Orthorhombic GeSnSe4 from first principles

This crystal was modelled from TiSnSe4 (Imma; itself made from SnS2 by substitution) by replacing Ti by Ge.

Method
r2SCAN: meta-GGA DFT (VASP), gave the structure
PBE: plane-wave DFT (VASP), relaxed for itself
MACE-MPA-0: machine-learned potential, relaxed for itself

Computing times, on virtual CPUs of a shared server
Method | k-points | One run
r2SCAN (VASP) | 5×5×5 | not given
r2SCAN (GPAW) | 5×5×5 | 9.8 min on 8 CPUs
PBE (VASP) | 5×5×5 | not given
MS2 (VASP) | 5×5×5 | not given
MACE-MPA-0 | n/a | under 1 s on 1 CPU
One run is the wall time to compute the 12-atom cell from scratch, at fixed geometry with those k-points, plus any analysis of its bands, orbitals and charges, which differs between methods.

The density of states is a broadened average over interpolated bands, and can be 20% or more from the value at the Fermi level itself. The orbitals' densities at the program's own Fermi level add up to more than the r2SCAN density of states. Two such values in three are over 10% too low, and some by half.

Structure
The crystal is orthorhombic (Imma). Its primitive cell in fractional coordinates:
a, b, c = 7.542, 7.542, 7.542 Å; α, β, γ = 118.36°, 121.49°, 90.15°
Ge 0.5 0.5 0
Ge 0 0.5 0.5
Se 0.2497 0.7427 0.5071
Se 0.7356 0.7427 0.9929
Se 0.7459 0.731 0.4851
Se 0.7459 0.2608 0.0149
Se 0.7503 0.2573 0.4929
Se 0.2644 0.2573 0.0071
Se 0.2541 0.269 0.5149
Se 0.2541 0.7392 0.9851
Sn 0 0.5 0
Sn 0 0 0.5

Stability
At 0 K, local-orbital PBEsol in the program CP2K finds no imaginary vibration at the zone centre.

Properties
Property | Method and value
Formation energy (eV/atom) | r2SCAN gives −0.265, PBE gives −0.205, MACE-MPA-0 gives −0.238
Volume per atom (Å³) | r2SCAN gives 25.28, PBE gives 26.03, MACE-MPA-0 gives 25.86
Bulk modulus (GPa) | MACE-MPA-0 gives 33
Density of states within 0.4 eV of E_F (states/eV per atom) | r2SCAN gives 0.15, PBE gives 0.27
Highest phonon at Γ (cm⁻¹) | MACE-MPA-0 gives 195

It has no band gap in r2SCAN, and the states at the Fermi level are mainly Se p.